Relaxed structures: MoReS4

In MoReS4, one S atom in 16 (site 3 of 4) was replaced by P or Se. All runs used one cell of 24 atoms, in which the atoms and the lattice relaxed.

MoReS4 (P-1), relaxed in PBE+D3(BJ) (VASP):
{"group": "P-1", "cell": {"a": 3.115, "b": 5.444, "c": 12.44, "alpha": 102.46, "beta": 97.19, "gamma": 90.0}, "sites": [["Mo", "2i", 0.3749, 0.0588, 0.7496], ["Re", "2i", 0.1247, 0.4763, 0.2498], ["S", "2i", 0.0572, 0.7256, 0.1144], ["S", "2i", 0.1929, 0.8586, 0.3859], ["S", "2i", 0.3119, 0.6463, 0.6233], ["S", "2i", 0.4384, 0.7722, 0.8764]]}

P substituting for S (site 3 of 4) in MoReS4 (P-1), 1 in 16, relaxed in PBE+D3(BJ) (VASP):
24
Lattice="-0.0007 6.2282 -0.0006 1.1039 -3.1138 -5.2995 -11.234 -1.5553 -5.0654" pbc="T T T"
Mo -7.365 -3.118 -8.851
Mo -7.365 0.011 -8.85
S -9.115 -1.555 -8.322
P -9.177 1.562 -8.325
S -6.001 1.562 -7.659
S -5.997 -1.555 -7.648
Re -7.926 -1.572 -6.259
Re -7.918 1.571 -6.26
S -9.631 0.002 -5.672
S -9.647 3.112 -5.661
S -3.507 -1.557 -5.324
S -3.518 1.559 -5.342
S -6.579 -0.011 -5.052
S -6.568 3.127 -5.036
S -0.527 -1.555 -4.708
S -0.511 1.558 -4.72
Re -2.225 0.015 -4.035
Re -2.221 3.101 -4.035
S -4.184 0.002 -2.703
S -4.184 3.112 -2.704
S -0.966 0.001 -2.027
S -0.96 3.113 -2.027
Mo -2.738 1.558 -1.581
Mo -2.738 4.669 -1.585

Se substituting for S (site 3 of 4) in MoReS4 (P-1), 1 in 16, relaxed in PBE+D3(BJ) (VASP):
24
Lattice="-0.0068 6.2542 -0.0009 1.1222 -3.1276 -5.3328 -11.3386 -1.5503 -5.0865" pbc="T T T"
Mo -7.421 -0.07 -8.85
Mo -7.416 -3.026 -8.85
S -9.248 -1.55 -8.399
Se -9.306 1.579 -8.387
S -5.936 -1.543 -7.692
S -6.09 1.581 -7.707
Re -7.938 -1.552 -6.423
Re -7.97 1.584 -6.257
S -9.648 -0.016 -5.68
S -9.656 3.172 -5.678
S -3.533 -1.54 -5.354
S -3.544 1.528 -5.363
S -6.663 -0.016 -5.06
S -6.661 3.178 -5.055
S -0.563 -1.537 -4.741
S -0.559 1.532 -4.744
Re -2.243 3.115 -4.132
Re -2.266 0.003 -3.997
S -4.258 -0.007 -2.716
S -4.156 3.124 -2.72
S -1.067 3.125 -2.063
S -0.965 0 -2.014
Mo -2.784 1.502 -1.58
Mo -2.786 4.749 -1.579
